Relaxed structures: Ga5P4As

Films of Ga5P4As with (11-20) faces were cut to different thicknesses. Each has the bulk's composition, and bare surfaces. Indices refer to the conventional cell of the ordered crystal (R3m). On the cubic axes of the simpler crystal in which P and As aren't told apart, (11-20) is of the type {110}. The in-plane lattice was held at the bulk's, and all atoms relaxed.

The (11-20) surface of Ga5P4As (R3m), 3.9 Å film, relaxed in PBE:
20
Lattice="16.1904 0 0 -0.9524 6.7343 0 0 0 14.9634" pbc="T T F"
As 13.469 2.878 6.144
P 10.608 0.133 6.323
P 3.957 1.557 6.334
P 6.811 4.207 6.334
P 0.157 5.623 6.327
Ga 12.693 0.79 7.193
Ga 6.045 2.168 7.212
Ga 15.6 3.555 7.169
Ga 8.895 4.83 7.217
Ga 2.242 6.247 7.204
Ga 9.371 1.463 7.747
Ga 16.076 0.187 7.794
Ga 2.718 2.88 7.76
Ga 12.217 4.157 7.771
Ga 5.568 5.535 7.752
P 7.287 0.84 8.629
P 0.633 2.256 8.636
P 10.132 3.5 8.64
P 3.481 4.924 8.63
As 12.993 6.245 8.82

The (11-20) surface of Ga5P4As (R3m), 5.9 Å film, relaxed in PBE:
30
Lattice="16.1904 0 0 -0.9524 6.7343 0 0 0 16.9268" pbc="T T F"
As 13.314 3.074 6.17
P 10.41 0.321 6.314
P 3.815 1.696 6.315
P 6.652 4.37 6.317
P 0.054 5.739 6.31
Ga 12.657 0.803 6.794
Ga 15.635 3.528 6.844
Ga 6.044 2.169 6.868
Ga 8.881 4.846 6.869
Ga 2.279 6.223 6.864
P 7.254 0.868 8.463
Ga 9.642 1.172 8.463
P 0.637 2.233 8.463
Ga 3.028 2.547 8.463
P 10.103 3.545 8.463
Ga 12.504 3.816 8.463
P 3.481 4.921 8.463
Ga 5.868 5.225 8.463
As 12.996 6.254 8.463
Ga -0.71 6.58 8.463
Ga 12.657 0.803 10.132
Ga 6.044 2.169 10.059
Ga 15.635 3.528 10.083
Ga 8.881 4.846 10.057
Ga 2.279 6.223 10.063
P 10.41 0.321 10.613
P 3.815 1.696 10.611
P 6.652 4.37 10.61
P 0.054 5.739 10.616
As 13.314 3.074 10.757

The (11-20) surface of Ga5P4As (R3m), 7.9 Å film, relaxed in PBE:
40
Lattice="16.1904 0 0 -0.9524 6.7343 0 0 0 18.8901" pbc="T T F"
As 13.323 3.069 6.097
P 10.404 0.321 6.308
P 3.826 1.69 6.318
P 6.639 4.371 6.32
P 0.048 5.746 6.313
Ga 12.624 0.856 6.87
Ga 15.588 3.568 6.934
Ga 6.019 2.202 6.98
Ga 8.834 4.884 6.971
Ga 2.241 6.259 6.974
Ga 12.425 3.904 8.279
Ga 9.598 1.236 8.367
Ga 2.967 2.612 8.353
Ga 5.801 5.29 8.365
Ga -0.79 6.657 8.359
P 7.228 0.906 8.519
P 0.598 2.282 8.503
P 10.06 3.589 8.5
P 3.434 4.962 8.521
As 12.942 6.307 8.507
P 10.537 0.222 10.39
P 3.911 1.595 10.369
As 13.418 2.939 10.383
P 6.751 4.273 10.371
P 0.122 5.649 10.387
Ga 6.277 1.923 10.525
Ga -0.314 3.29 10.531
Ga 9.121 4.603 10.523
Ga 2.491 5.979 10.537
Ga 12.901 0.537 10.611
Ga 9.31 1.517 11.919
Ga 2.717 2.892 11.916
Ga 5.543 5.569 11.91
Ga 16.064 0.201 11.956
Ga 12.148 4.223 12.02
P 7.115 1.004 12.57
P 0.524 2.379 12.577
P 9.927 3.688 12.582
P 3.35 5.058 12.573
As 12.846 6.437 12.793
